Relaxed structures: Sc2InAlN4

In Sc2InAlN4, every Al atom was replaced by Ga or Y. Each began in the structure of Sc2InAlN4, and the atoms and the lattice relaxed within its symmetry.

Sc2InAlN4 (C2/m), relaxed in r2SCAN (VASP):
{"group": "C2/m", "cell": {"a": 10.307, "b": 3.16, "c": 5.495, "beta": 100.6}, "sites": [["Al", "2c", 0, 0, 0.5], ["In", "2b", 0, 0.5, 0], ["N", "4i", 0.1179, 0.5, 0.3893], ["N", "4i", 0.1266, 0, 0.8547], ["Sc", "4i", 0.2497, 0, 0.2539]]}

Sc2InAlN4 (C2/m), relaxed in PBEsol (VASP):
{"group": "C2/m", "cell": {"a": 10.245, "b": 3.15, "c": 5.474, "beta": 100.62}, "sites": [["Al", "2c", 0, 0, 0.5], ["In", "2b", 0, 0.5, 0], ["N", "4i", 0.1185, 0.5, 0.3898], ["N", "4i", 0.1276, 0, 0.8551], ["Sc", "4i", 0.249, 0, 0.2532]]}

Sc2InGaN4 (C2/m), relaxed in r2SCAN (VASP):
{"group": "C2/m", "cell": {"a": 10.355, "b": 3.194, "c": 5.549, "beta": 100.27}, "sites": [["Ga", "2c", 0, 0, 0.5], ["In", "2b", 0, 0.5, 0], ["N", "4i", 0.1216, 0.5, 0.3853], ["N", "4i", 0.1286, 0, 0.8644], ["Sc", "4i", 0.249, 0.5, 0.7465]]}

Sc2InGaN4 (C2/m), relaxed in PBEsol (VASP):
{"group": "C2/m", "cell": {"a": 10.28, "b": 3.182, "c": 5.528, "beta": 100.28}, "sites": [["Ga", "2c", 0, 0, 0.5], ["In", "2b", 0, 0.5, 0], ["N", "4i", 0.1222, 0.5, 0.3858], ["N", "4i", 0.1296, 0, 0.8646], ["Sc", "4i", 0.2496, 0.5, 0.747]]}

Sc2InYN4 (C2/m), relaxed in r2SCAN (VASP):
{"group": "C2/m", "cell": {"a": 10.923, "b": 3.297, "c": 5.667, "beta": 99.59}, "sites": [["In", "2b", 0, 0.5, 0], ["N", "4i", 0.1323, 0, 0.8805], ["N", "4i", 0.1331, 0.5, 0.3788], ["Sc", "4i", 0.2488, 0, 0.2466], ["Y", "2c", 0, 0, 0.5]]}
